Relaxed structures: NbPt

In NbPt, every Pt atom was replaced by Ni or Cu. Each began in the structure of NbPt, and the atoms and the lattice relaxed within its symmetry.

NbPt (P4/mmm), relaxed in AM05 (VASP):
{"group": "P4/mmm", "cell": {"a": 2.785, "c": 4.088}, "sites": [["Nb", "1a", 0, 0, 0], ["Pt", "1d", 0.5, 0.5, 0.5]]}

NbPt (P4/mmm), relaxed in vdW-DF3-opt2 (Quantum ESPRESSO):
{"group": "P4/mmm", "cell": {"a": 2.8, "c": 4.097}, "sites": [["Nb", "1a", 0, 0, 0], ["Pt", "1d", 0.5, 0.5, 0.5]]}

NbPt (P4/mmm), relaxed in r2SCAN+SOC (our DFT code):
{"group": "P4/mmm", "cell": {"a": 2.801, "c": 4.11}, "sites": [["Nb", "1a", 0, 0, 0], ["Pt", "1d", 0.5, 0.5, 0.5]]}

NbNi (P4/mmm), relaxed in AM05 (VASP):
{"group": "P4/mmm", "cell": {"a": 2.714, "c": 3.772}, "sites": [["Nb", "1a", 0, 0, 0], ["Ni", "1d", 0.5, 0.5, 0.5]]}

NbNi (P4/mmm), relaxed in vdW-DF3-opt2 (Quantum ESPRESSO):
{"group": "P4/mmm", "cell": {"a": 2.715, "c": 3.788}, "sites": [["Nb", "1a", 0, 0, 0], ["Ni", "1d", 0.5, 0.5, 0.5]]}

NbNi (P4/mmm), relaxed in r2SCAN+SOC (our DFT code):
{"group": "P4/mmm", "cell": {"a": 2.717, "c": 3.803}, "sites": [["Nb", "1a", 0, 0, 0], ["Ni", "1d", 0.5, 0.5, 0.5]]}

NbCu (P4/mmm), relaxed in AM05 (VASP):
{"group": "P4/mmm", "cell": {"a": 2.74, "c": 3.885}, "sites": [["Cu", "1d", 0.5, 0.5, 0.5], ["Nb", "1a", 0, 0, 0]]}

NbCu (P4/mmm), relaxed in vdW-DF3-opt2 (Quantum ESPRESSO):
{"group": "P4/mmm", "cell": {"a": 2.744, "c": 3.892}, "sites": [["Cu", "1d", 0.5, 0.5, 0.5], ["Nb", "1a", 0, 0, 0]]}

NbCu (P4/mmm), relaxed in r2SCAN+SOC (our DFT code):
{"group": "P4/mmm", "cell": {"a": 2.751, "c": 3.907}, "sites": [["Cu", "1d", 0.5, 0.5, 0.5], ["Nb", "1a", 0, 0, 0]]}

NbCu (P4/mmm), held on the lattice of NbPt, relaxed in r2SCAN (our DFT code):
{"group": "P4/mmm", "cell": {"a": 2.803, "c": 4.111}, "sites": [["Cu", "1d", 0.5, 0.5, 0.5], ["Nb", "1a", 0, 0, 0]]}

NbCu (P4/mmm), held on the lattice of NbPt, relaxed in PBEsol (our DFT code):
{"group": "P4/mmm", "cell": {"a": 2.785, "c": 4.083}, "sites": [["Cu", "1d", 0.5, 0.5, 0.5], ["Nb", "1a", 0, 0, 0]]}

NbCu (P4/mmm), held on the lattice of NbPt, relaxed in AM05 (VASP):
{"group": "P4/mmm", "cell": {"a": 2.785, "c": 4.088}, "sites": [["Cu", "1d", 0.5, 0.5, 0.5], ["Nb", "1a", 0, 0, 0]]}

NbCu (P4/mmm), held on the lattice of NbPt, relaxed in vdW-DF3-opt2 (Quantum ESPRESSO):
{"group": "P4/mmm", "cell": {"a": 2.8, "c": 4.097}, "sites": [["Cu", "1d", 0.5, 0.5, 0.5], ["Nb", "1a", 0, 0, 0]]}

NbCu (P4/mmm), held on the lattice of NbPt, relaxed in r2SCAN+SOC (our DFT code):
{"group": "P4/mmm", "cell": {"a": 2.801, "c": 4.11}, "sites": [["Cu", "1d", 0.5, 0.5, 0.5], ["Nb", "1a", 0, 0, 0]]}
